Relaxed structures: Pb4SeTe3

The amount of Sb in Pb4SeTe3 was varied, by putting it in place of one Te atom (site 3 of 3) in cells of 48 and 16 atoms. In each cell the atoms and the lattice relaxed.

Pb4SeTe3 (R-3m), relaxed in r2SCAN:
{"group": "R-3m", "cell": {"a": 4.558, "c": 89.241}, "sites": [["Pb", "3a", 0, 0, 0], ["Pb", "3b", 0, 0, 0.5], ["Pb", "6c", 0, 0, 0.1288], ["Pb", "6c", 0, 0, 0.2475], ["Pb", "6c", 0, 0, 0.3762], ["Se", "6c", 0, 0, 0.1857], ["Te", "6c", 0, 0, 0.0643], ["Te", "6c", 0, 0, 0.3119], ["Te", "6c", 0, 0, 0.4406]]}

Pb4SeTe3 (R-3m), relaxed in PBEsol:
{"group": "R-3m", "cell": {"a": 4.495, "c": 88.032}, "sites": [["Pb", "3a", 0, 0, 0], ["Pb", "3b", 0, 0, 0.5], ["Pb", "6c", 0, 0, 0.1289], ["Pb", "6c", 0, 0, 0.2475], ["Pb", "6c", 0, 0, 0.3762], ["Se", "6c", 0, 0, 0.1857], ["Te", "6c", 0, 0, 0.0643], ["Te", "6c", 0, 0, 0.3119], ["Te", "6c", 0, 0, 0.4406]]}

Pb4SeTe3 (R-3m), relaxed in HSE06:
{"group": "R-3m", "cell": {"a": 4.547, "c": 89.017}, "sites": [["Pb", "3a", 0, 0, 0], ["Pb", "3b", 0, 0, 0.5], ["Pb", "6c", 0, 0, 0.1287], ["Pb", "6c", 0, 0, 0.2476], ["Pb", "6c", 0, 0, 0.3762], ["Se", "6c", 0, 0, 0.1858], ["Te", "6c", 0, 0, 0.0642], ["Te", "6c", 0, 0, 0.3119], ["Te", "6c", 0, 0, 0.4404]]}

Sb substituting for Te (site 3 of 3) in Pb4SeTe3 (R-3m), 5.56% Sb, relaxed in r2SCAN:
48
Lattice="0 -7.843 0.0003 -6.8245 -3.9215 0.0004 0.0009 2.6155 -29.8581" pbc="T T T"
Pb -4.615 -5.189 -29.781
Pb -2.207 -1.268 -29.78
Pb 0.001 2.547 -29.788
Te -4.544 -7.84 -27.944
Sb -6.816 -3.92 -27.941
Te -2.256 -3.918 -27.944
Pb -2.208 -6.571 -26.073
Pb -4.62 -2.648 -26.072
Pb -0.003 -2.544 -26.063
Te -6.812 -9.126 -24.112
Te -4.536 -5.224 -24.101
Te -2.263 -1.302 -24.102
Pb -4.55 -7.833 -22.191
Pb -2.291 -3.913 -22.192
Pb -0.007 -0.003 -22.238
Te -6.81 -6.521 -20.268
Te -2.257 -6.529 -20.264
Te -4.539 -2.607 -20.263
Pb -4.57 -5.227 -18.34
Pb -0.025 -5.229 -18.336
Pb -2.303 -1.306 -18.34
Se -4.529 -7.838 -16.643
Se -6.804 -3.911 -16.641
Se -2.254 -3.917 -16.643
Pb -2.317 -6.54 -14.934
Pb -4.592 -2.619 -14.934
Pb -0.043 -2.618 -14.934
Se -6.804 -9.146 -13.232
Se -4.528 -5.226 -13.232
Se -2.254 -1.304 -13.232
Pb -4.575 -7.847 -11.527
Pb -2.3 -3.925 -11.527
Pb -0.025 -0.005 -11.528
Te -6.811 -6.539 -9.606
Te -2.261 -6.537 -9.607
Te -4.536 -2.615 -9.607
Pb -4.555 -5.234 -7.656
Pb -0.009 -5.235 -7.662
Pb -2.286 -1.313 -7.656
Te -4.539 -7.847 -5.762
Te -6.812 -3.931 -5.757
Te -2.26 -3.926 -5.761
Pb -2.283 -6.544 -3.805
Pb -4.543 -2.623 -3.806
Pb 0 -2.613 -3.768
Te -6.813 -9.169 -1.915
Te -4.539 -5.23 -1.928
Te -2.262 -1.309 -1.927

Sb substituting for Te (site 3 of 3) in Pb4SeTe3 (R-3m), 16.7% Sb, relaxed in r2SCAN:
16
Lattice="2.2577 3.9105 0 2.2542 -3.9085 0.0008 -2.262 -1.301 -29.9166" pbc="T T T"
Pb 2.257 -1.303 -29.72
Sb -0.003 0.002 -28.001
Pb -0.011 -2.601 -26.224
Te 2.257 -1.303 -24.167
Pb -0.005 0.003 -22.298
Te 0 -2.607 -20.322
Pb 2.248 -1.298 -18.396
Se 0.002 -0.001 -16.685
Pb 2.248 1.309 -14.967
Se 2.255 -1.302 -13.265
Pb -0.005 0.003 -11.539
Te 2.254 1.305 -9.625
Pb 2.253 -1.301 -7.646
Te -0.004 0.002 -5.765
Pb 2.256 1.304 -3.748
Te 2.251 -1.3 -1.916

Sb substituting for Te (site 3 of 3) in Pb4SeTe3 (R-3m), 16.7% Sb, relaxed in PBEsol:
16
Lattice="2.224 3.8521 0 2.2241 -3.8521 0 -2.2242 -1.2839 -29.5827" pbc="T T T"
Pb 2.225 -1.284 -29.422
Sb -0.001 0 -27.685
Pb 0.001 -2.568 -25.925
Te 2.223 -1.283 -23.895
Pb 0.001 -0.001 -22.046
Te -0.002 -2.567 -20.084
Pb 2.227 -1.286 -18.187
Se -0.004 0.002 -16.486
Pb 0.004 -2.571 -14.804
Se 2.219 -1.281 -13.106
Pb 0.003 -0.002 -11.423
Te 2.222 1.285 -9.511
Pb 2.226 -1.285 -7.575
Te -0.001 0.001 -5.693
Pb 2.225 1.283 -3.723
Te 2.223 -1.284 -1.886
